Relaxed structures: Ga7AlAs8

In Ga7AlAs8, one Ga atom in 14 (site 2 of 3) was replaced by Si, Zn or In. All runs used one cell of 32 atoms, in which the atoms and the lattice relaxed.

Ga7AlAs8 (Fmm2), relaxed in r2SCAN:
{"group": "Fmm2", "cell": {"a": 8.024, "b": 16.028, "c": 11.324}, "sites": [["Al", "4a", 0, 0, 0.5], ["As", "8b", 0.25, 0.25, 0.1248], ["As", "8c", 0, 0.1249, 0.8749], ["As", "8c", 0, 0.1251, 0.3751], ["As", "8d", 0.2499, 0, 0.625], ["Ga", "4a", 0, 0, 0.0003], ["Ga", "8c", 0, 0.2498, 0.9999], ["Ga", "16e", 0.2497, 0.1251, 0.25]]}

Ga7AlAs8 (Fmm2), relaxed in PBEsol:
{"group": "Fmm2", "cell": {"a": 8.017, "b": 16.007, "c": 11.304}, "sites": [["Al", "4a", 0, 0, 0.5], ["As", "8b", 0.25, 0.25, 0.1248], ["As", "8c", 0, 0.1249, 0.8749], ["As", "8c", 0, 0.1253, 0.375], ["As", "8d", 0.2499, 0, 0.1251], ["Ga", "4a", 0, 0, 0.0003], ["Ga", "8c", 0, 0.2497, 0.9999], ["Ga", "16e", 0.2498, 0.1252, 0.25]]}

Si substituting for Ga (site 2 of 3) in Ga7AlAs8 (Fmm2), 1 in 14, relaxed in r2SCAN:
32
Lattice="-8.0726 0 0 0 -8.0279 -5.6617 0 -8.0229 5.6547" pbc="T T T"
As -4.036 -6.039 -4.245
As 0 -6.003 -4.211
Ga -6.069 -10.061 -2.845
Ga -2.003 -10.061 -2.845
Ga -6.037 -6.035 -2.821
Ga -2.036 -6.035 -2.821
As -6.059 -12.039 -1.405
As -2.014 -12.039 -1.405
As -6.056 -8.049 -1.422
As -2.016 -8.049 -1.422
As -6.022 -4.015 -1.376
As -2.05 -4.015 -1.376
Ga 0 -16.017 -0.014
Ga -4.036 -12.038 0
Ga 0 -12.039 0.011
Al 0 -8.058 -0.001
Ga -4.036 -8.025 -0.033
Si -4.036 -4.012 -0.024
Ga 0 -4.008 0.021
As 0 -10.051 1.447
As -4.036 -10.019 1.413
As -4.036 -5.965 1.371
As 0 -6.032 1.396
As -4.036 -2.058 1.373
As 0 -1.99 1.399
Ga -6.037 -10.016 2.836
Ga -2.036 -10.016 2.836
Ga -6.07 -5.987 2.812
Ga -2.003 -5.987 2.812
As -6.049 -8 4.232
As -2.023 -8 4.232
Al -4.036 -8.025 5.626

Si substituting for Ga (site 2 of 3) in Ga7AlAs8 (Fmm2), 1 in 14, relaxed in PBEsol:
32
Lattice="-8.0609 0 0 0 -8.0185 -5.6496 0 -8.0137 5.6428" pbc="T T T"
As -4.03 -6.029 -4.237
As 0 -5.994 -4.199
Ga -6.061 -10.051 -2.841
Ga -2 -10.051 -2.841
Ga -6.026 -6.03 -2.815
Ga -2.035 -6.03 -2.815
As -6.05 -12.025 -1.401
As -2.011 -12.025 -1.401
As -6.046 -8.043 -1.422
As -2.014 -8.043 -1.422
As -6.012 -4.011 -1.375
As -2.048 -4.011 -1.375
Ga 0 -15.992 -0.014
Ga -4.03 -12.022 -0.001
Ga 0 -12.027 0.01
Al 0 -8.055 -0.001
Ga -4.03 -8.015 -0.035
Si -4.03 -4.008 -0.018
Ga 0 -4.003 0.027
As -4.03 -10.006 1.408
As 0 -10.046 1.45
As -4.03 -5.964 1.37
As 0 -6.027 1.392
As -4.03 -2.055 1.373
As 0 -1.982 1.395
Ga -6.025 -10.004 2.831
Ga -2.036 -10.004 2.831
Ga -6.061 -5.978 2.804
Ga -2 -5.978 2.804
As -6.043 -7.988 4.22
As -2.018 -7.988 4.22
Al -4.03 -8.016 5.613

Zn substituting for Ga (site 2 of 3) in Ga7AlAs8 (Fmm2), 1 in 14, relaxed in r2SCAN:
32
Lattice="-8.0086 0 0 0 -7.9787 -5.6833 0 -7.9791 5.6839" pbc="T T T"
As 0 -9.984 -4.252
As -4.004 -5.98 -4.26
Ga -5.986 -9.959 -2.848
Ga -2.022 -9.959 -2.848
Ga -6.013 -5.958 -2.842
Ga -1.996 -5.958 -2.842
As -6.005 -11.968 -1.425
As -2.004 -11.968 -1.425
As -6.005 -7.963 -1.413
As -2.003 -7.963 -1.413
As -5.987 -3.99 -1.408
As -2.022 -3.99 -1.408
Ga -4.004 -11.964 -0.002
Ga 0 -11.973 -0.003
Ga -4.004 -7.961 0.01
Al 0 -7.959 -0.003
Zn -4.004 -3.992 0.007
Ga 0 -3.986 -0.034
Al -4.004 -0.018 0.011
Ga 0 -0.02 -0.007
As 0 -13.976 1.409
As -4.004 -9.973 1.427
As 0 -9.967 1.405
As -4.004 -5.971 1.425
As 0 -5.969 1.429
As -4.004 -2.01 1.424
Ga -6.019 -10.001 2.841
Ga -1.99 -10.001 2.841
Ga -5.991 -5.999 2.836
Ga -2.017 -5.999 2.836
As -6.006 -7.995 4.269
As -2.002 -7.995 4.269

Zn substituting for Ga (site 2 of 3) in Ga7AlAs8 (Fmm2), 1 in 14, relaxed in PBEsol:
32
Lattice="-7.9991 0 0 0 -7.9641 -5.6736 0 -7.9644 5.6741" pbc="T T T"
As -4 -5.967 -4.251
As 0 -9.968 -4.244
Ga -5.979 -9.94 -2.844
Ga -2.02 -9.94 -2.844
Ga -6.006 -5.945 -2.837
Ga -1.993 -5.945 -2.837
As -5.998 -11.946 -1.423
As -2.001 -11.946 -1.423
As -5.995 -7.948 -1.412
As -2.004 -7.948 -1.412
As -5.972 -3.982 -1.399
As -2.027 -3.982 -1.399
Ga 0 -11.952 -0.004
Ga -4 -11.941 -0.003
Ga -4 -7.946 0.012
Al 0 -7.943 -0.003
Zn -4 -3.986 0.006
Ga 0 -3.978 -0.038
Al -4 -0.019 0.013
Ga 0 -0.021 -0.006
As 0 -13.951 1.408
As -4 -9.954 1.426
As 0 -9.95 1.404
As -4 -5.953 1.417
As 0 -5.953 1.429
As -4 -2.017 1.417
Ga -6.011 -9.984 2.837
Ga -1.988 -9.984 2.837
Ga -5.983 -5.988 2.83
Ga -2.016 -5.988 2.83
As -6 -7.981 4.261
As -1.999 -7.981 4.261

In substituting for Ga (site 2 of 3) in Ga7AlAs8 (Fmm2), 1 in 14, relaxed in r2SCAN:
32
Lattice="-8.0633 0 0 0 -8.0507 -5.6897 0 -8.0514 5.6906" pbc="T T T"
As 0 -10.073 -4.252
As -4.032 -9.953 -4.179
Ga -6.063 -6.049 -2.879
Ga -2.001 -6.049 -2.879
Ga -6.061 -10.045 -2.811
Ga -2.002 -10.045 -2.811
As -6.139 -4.025 -1.504
As -1.925 -4.025 -1.504
As -6.044 -12.077 -1.418
As -2.019 -12.077 -1.418
As -6.054 -8.025 -1.408
As -2.009 -8.025 -1.408
Al -4.032 -16.08 0.005
Ga -4.032 -12.074 0.001
Ga 0 -12.081 -0.008
Ga -4.032 -8.075 0.002
Al 0 -8.017 0
In -4.032 -4.026 0.008
Ga 0 -4.022 -0.002
Ga 0 -0.034 -0.004
As -4.032 -14.074 1.416
As 0 -14.115 1.384
As -4.032 -10.078 1.419
As 0 -10.043 1.378
As 0 -6.026 1.437
As -4.032 -6.148 1.511
Ga -6.068 -10.053 2.811
Ga -1.995 -10.053 2.811
Ga -6.064 -6.057 2.879
Ga -1.999 -6.057 2.879
As -6.053 -8.077 4.281
As -2.011 -8.077 4.281

In substituting for Ga (site 2 of 3) in Ga7AlAs8 (Fmm2), 1 in 14, relaxed in PBEsol:
32
Lattice="-8.0554 0 0 0 -8.0394 -5.679 0 -8.0399 5.6798" pbc="T T T"
As 0 -10.059 -4.243
As -4.028 -9.942 -4.17
Ga -6.056 -6.041 -2.874
Ga -1.999 -6.041 -2.874
Ga -6.056 -10.032 -2.805
Ga -1.999 -10.032 -2.805
As -6.132 -4.019 -1.501
As -1.923 -4.019 -1.501
As -6.038 -12.06 -1.415
As -2.017 -12.06 -1.415
As -6.046 -8.014 -1.407
As -2.009 -8.014 -1.407
Al -4.028 -16.058 0.003
Ga -4.028 -12.056 0
Ga 0 -12.066 -0.008
Ga -4.028 -8.063 0.001
Al 0 -8.004 0
In -4.028 -4.02 0.007
Ga 0 -4.016 0
Ga 0 -0.035 -0.004
As -4.028 -14.052 1.414
As 0 -14.096 1.381
As -4.028 -10.063 1.416
As 0 -10.032 1.376
As 0 -6.014 1.436
As -4.028 -6.138 1.507
Ga -6.062 -10.039 2.805
Ga -1.994 -10.039 2.805
Ga -6.058 -6.047 2.873
Ga -1.997 -6.047 2.873
As -6.049 -8.065 4.271
As -2.007 -8.065 4.271
